Relaxed structures: Bi4Sb2STe8

In Bi4Sb2STe8, one Bi atom in 8 (next to 2 S and 4 Te) was replaced by Mg, Ge or Sn. All runs used one cell of 30 atoms, in which the atoms and the lattice relaxed.

Bi4Sb2STe8 (P-1), relaxed in r2SCAN+rVV10:
{"group": "P-1", "cell": {"a": 4.305, "b": 10.691, "c": 11.392, "alpha": 81.21, "beta": 79.12, "gamma": 78.41}, "sites": [["Bi", "2i", 0.0241, 0.827, 0.1238], ["Bi", "2i", 0.3079, 0.1873, 0.1977], ["S", "1d", 0.5, 0, 0], ["Sb", "2i", 0.3656, 0.8049, 0.4638], ["Te", "2i", 0.1208, 0.3538, 0.4052], ["Te", "2i", 0.1683, 0.0019, 0.6615], ["Te", "2i", 0.2132, 0.6424, 0.9302], ["Te", "2i", 0.4564, 0.3441, 0.7442]]}

Bi4Sb2STe8 (P-1), relaxed in rVV10:
{"group": "P-1", "cell": {"a": 4.401, "b": 10.599, "c": 11.638, "alpha": 80.94, "beta": 79.15, "gamma": 78.04}, "sites": [["Bi", "2i", 0.0263, 0.8226, 0.1244], ["Bi", "2i", 0.3066, 0.1906, 0.1966], ["S", "1d", 0.5, 0, 0], ["Sb", "2i", 0.3681, 0.7985, 0.4653], ["Te", "2i", 0.1171, 0.3635, 0.4026], ["Te", "2i", 0.1683, 0.002, 0.6612], ["Te", "2i", 0.2169, 0.6348, 0.9309], ["Te", "2i", 0.4518, 0.3533, 0.744]]}

Mg substituting for Bi (next to 2 S and 4 Te) in Bi4Sb2STe8 (P-1), 1 in 8, relaxed in r2SCAN+rVV10:
30
Lattice="-0.0454 -8.5512 0.0265 10.3873 -2.0866 0.0726 1.383 2.1108 11.0198" pbc="T T T"
S 10.303 -8.285 0.145
S 10.325 -4.427 0.143
Te 3.834 -8.57 0.794
Te 3.833 -4.303 0.763
Mg 8.957 -6.353 1.308
Bi 8.632 -2.087 1.529
Bi 2.174 -6.404 2.189
Bi 2.232 -2.158 2.197
Te 7.169 -8.395 2.887
Te 7.194 -4.321 2.853
Te 10.734 -6.359 3.73
Te 10.822 -2.088 3.807
Te 4.228 -6.445 4.455
Te 4.275 -2.184 4.469
Sb 8.899 -8.489 5.181
Sb 8.905 -4.225 5.164
Sb 2.732 -4.314 5.897
Sb 2.799 -0.031 5.906
Te 7.45 -6.35 6.651
Te 7.482 -2.075 6.665
Te 0.916 -6.447 7.32
Te 0.905 -2.158 7.301
Te 4.59 -4.315 8.18
Te 4.644 -0.033 8.194
Bi 9.494 -6.365 8.962
Bi 9.508 -2.135 8.972
Bi 3.056 -6.439 9.613
Bi 2.883 -2.166 9.737
Te 7.867 0.059 10.35
Te 8.036 -4.241 10.475

Mg substituting for Bi (next to 2 S and 4 Te) in Bi4Sb2STe8 (P-1), 1 in 8, relaxed in rVV10:
30
Lattice="-0.0476 -8.7354 0.0309 10.3316 -2.1285 0.1037 1.4066 2.1515 11.2549" pbc="T T T"
S 10.236 -8.458 0.188
S 10.255 -4.516 0.183
Te 3.862 -8.755 0.817
Te 3.875 -4.401 0.788
Mg 8.925 -6.486 1.337
Bi 8.556 -2.14 1.59
Bi 2.184 -6.54 2.246
Bi 2.258 -2.201 2.253
Te 7.083 -4.431 2.925
Te 7.052 -8.578 2.961
Te 10.666 -6.495 3.832
Te 10.772 -2.131 3.929
Te 4.305 -6.585 4.538
Te 4.371 -2.229 4.546
Sb 8.787 -8.674 5.327
Sb 8.794 -4.324 5.314
Sb 2.807 -4.398 6.017
Sb 2.868 -0.035 6.018
Te 7.332 -6.489 6.843
Te 7.363 -2.124 6.856
Te 0.928 -6.587 7.473
Te 0.923 -2.208 7.45
Te 4.667 -4.402 8.387
Te 4.714 -0.028 8.395
Bi 9.442 -6.508 9.179
Bi 9.462 -2.188 9.188
Bi 3.079 -6.571 9.829
Bi 2.936 -2.211 9.94
Te 7.801 0.059 10.591
Te 7.981 -4.332 10.75

Ge substituting for Bi (next to 2 S and 4 Te) in Bi4Sb2STe8 (P-1), 1 in 8, relaxed in r2SCAN+rVV10:
30
Lattice="-0.0011 -8.5483 -0.0164 10.4396 -2.1376 0.0385 1.3511 2.1584 11.0213" pbc="T T T"
Te 3.853 -8.532 0.723
Te 3.872 -4.264 0.741
Bi 8.833 -2.154 1.39
Ge 8.559 -6.424 1.558
Bi 2.204 -6.402 2.132
Bi 2.21 -2.127 2.134
Te 7.172 -8.485 2.827
Te 7.182 -4.358 2.842
Te 10.845 -6.406 3.695
Te 10.878 -2.127 3.771
Te 4.254 -6.378 4.423
Te 4.259 -2.125 4.408
Sb 8.991 -8.532 5.129
Sb 9.001 -4.293 5.139
Sb 2.713 -4.251 5.849
Sb 2.825 0.016 5.892
Te 7.551 -6.398 6.643
Te 7.54 -2.147 6.613
Te 0.901 -6.397 7.263
Te 0.919 -2.116 7.279
Te 4.628 -4.232 8.136
Te 4.651 0.01 8.159
Bi 9.618 -6.387 8.946
Bi 9.586 -2.131 8.948
Bi 3.05 -2.127 9.6
Bi 2.934 -6.379 9.665
Te 7.942 0.015 10.307
Te 8.024 -4.265 10.457
S 1.393 -4.36 10.98
S 1.368 0.14 10.985

Ge substituting for Bi (next to 2 S and 4 Te) in Bi4Sb2STe8 (P-1), 1 in 8, relaxed in rVV10:
30
Lattice="-0.041 -8.7208 0.0243 10.3608 -2.1324 0.0851 1.3896 2.1552 11.2716" pbc="T T T"
Te 3.854 -8.738 0.795
Te 3.887 -4.384 0.785
Bi 8.712 -2.142 1.48
Ge 8.509 -6.502 1.609
Bi 2.191 -6.537 2.229
Bi 2.222 -2.185 2.213
Te 7.029 -8.589 2.946
Te 7.052 -4.382 2.933
Te 10.76 -6.497 3.866
Te 10.801 -2.13 3.911
Te 4.315 -6.571 4.547
Te 4.342 -2.223 4.513
Sb 8.84 -8.652 5.332
Sb 8.863 -4.328 5.318
Sb 2.791 -4.39 6.019
Sb 2.896 -0.032 6.031
Te 7.405 -2.135 6.826
Te 7.385 -6.473 6.865
Te 0.901 -6.569 7.462
Te 0.927 -2.202 7.455
Te 4.687 -4.378 8.386
Te 4.721 -0.043 8.382
Bi 9.508 -6.502 9.207
Bi 9.511 -2.17 9.196
Bi 2.95 -6.555 9.932
Bi 3.054 -2.215 9.861
Te 7.849 0.045 10.576
Te 7.912 -4.316 10.727
S 1.403 0.072 11.239
S 1.394 -4.458 11.264

Sn substituting for Bi (next to 2 S and 4 Te) in Bi4Sb2STe8 (P-1), 1 in 8, relaxed in r2SCAN+rVV10:
30
Lattice="0.0122 -8.6005 -0.0071 10.4264 -2.1642 -0.0136 1.2843 2.1575 11.0493" pbc="T T T"
S 0.042 -6.485 -0.004
S 0.021 -2.126 0.001
Te 3.853 -8.598 0.75
Te 3.847 -4.287 0.774
Sn 8.761 -6.463 1.402
Bi 8.756 -2.167 1.364
Bi 2.207 -6.456 2.147
Bi 2.198 -2.135 2.151
Te 7.15 -8.599 2.787
Te 7.141 -4.345 2.799
Te 10.859 -6.464 3.7
Te 10.835 -2.161 3.726
Te 4.235 -6.433 4.466
Te 4.228 -2.133 4.458
Sb 8.958 -8.627 5.097
Sb 8.952 -4.313 5.104
Sb 2.736 -4.282 5.89
Sb 2.751 0.007 5.92
Te 7.495 -6.465 6.572
Te 7.487 -2.171 6.572
Te 0.868 -6.444 7.293
Te 0.871 -2.143 7.3
Te 4.598 -4.286 8.233
Te 4.567 0.007 8.218
Bi 9.527 -6.463 8.864
Bi 9.524 -2.157 8.87
Bi 2.906 -6.436 9.696
Bi 2.958 -2.148 9.662
Te 7.933 -4.314 10.33
Te 7.87 -0.015 10.25

Sn substituting for Bi (next to 2 S and 4 Te) in Bi4Sb2STe8 (P-1), 1 in 8, relaxed in rVV10:
30
Lattice="0.0055 -8.7695 -0.0135 10.3536 -2.1987 0.0353 1.3311 2.2089 11.3199" pbc="T T T"
Te 3.896 -8.765 0.766
Te 3.893 -4.371 0.792
Sn 8.659 -6.586 1.466
Bi 8.661 -2.202 1.457
Bi 2.233 -6.579 2.193
Bi 2.228 -2.178 2.202
Te 7.02 -8.77 2.909
Te 7.017 -4.41 2.927
Te 0.454 -4.38 3.818
Te 10.777 -2.191 3.872
Te 4.309 -6.555 4.547
Te 4.313 -2.171 4.548
Sb 8.851 -8.784 5.275
Sb 8.85 -4.387 5.288
Sb 2.799 -4.362 6.023
Sb 2.827 0.012 6.056
Te 7.379 -6.582 6.792
Te 7.37 -2.196 6.801
Te 0.901 -6.564 7.468
Te 0.907 -2.179 7.486
Te 4.691 -4.365 8.435
Te 4.669 0.015 8.419
Bi 9.468 -6.573 9.128
Bi 9.459 -2.184 9.134
Bi 2.962 -6.56 9.931
Bi 3.026 -2.184 9.894
Te 7.828 -4.381 10.594
Te 7.794 0.003 10.559
S 1.37 -4.415 11.287
S 1.364 0.06 11.308
